Computed properties of Mg2CoRhGa3 (Cm)

Mg2CoRhGa3 was derived from Mg2Co2Ga3 (C2/m) by making a 1 + 1 superlattice of Co and Rh (100) planes (on the ordered crystal's own axes).

Method
r2SCAN: meta-GGA DFT (VASP), gave the structure
PET-OMat-S: machine-learned potential, relaxed for itself

Computing times, on virtual CPUs of a shared AMD EPYC server
Method | k-points | One run
r2SCAN (VASP) | 11×11×7 | not given
r2SCAN (GPAW) | 11×11×7 | 9.5 min on 8 CPUs
MS-PBEl (VASP) | 11×11×7 | not given
PET-OMat-S | n/a | under 1 s on 1 CPU
One run is the wall time to compute the 7-atom cell from scratch, at fixed geometry with those k-points, plus any analysis of its bands, orbitals and charges, which differs between methods.

The properties listed below are for a state with no moment on Co. The density of states is a broadened average over interpolated bands, and can be 20% or more from the value at the Fermi level itself.

Structure
The crystal is monoclinic (Cm). Its primitive cell in POSCAR format:
Mg2CoRhGa3
1.0
-3.7349 0 0
1.8675 1.862 -4.3391
0 -6.8108 -0.095
Mg Rh Co Ga
2 1 1 3
Direct
0.6478 0.2957 0.795
0.3505 0.701 0.2039
0.635 0.27 0.2015
0.3658 0.7316 0.794
0.9886 0.9773 0.9875
0.8688 0.7376 0.5535
0.1435 0.2869 0.4645

Properties
Formation energy (eV/atom): r2SCAN gives −0.358, PET-OMat-S gives −0.369
Volume per atom (Å³): r2SCAN gives 15.86, PET-OMat-S gives 16.43
Bulk modulus (GPa): PET-OMat-S gives 81
Density of states within 0.4 eV of E_F (states/eV per atom): r2SCAN gives 0.45

It has no band gap in r2SCAN, and the states at the Fermi level are mainly Co d and Rh d.

Stability
At 0 K, PET-OMat-S finds it unstable, with imaginary vibration in a supercell of 56 atoms (down to 37i cm⁻¹).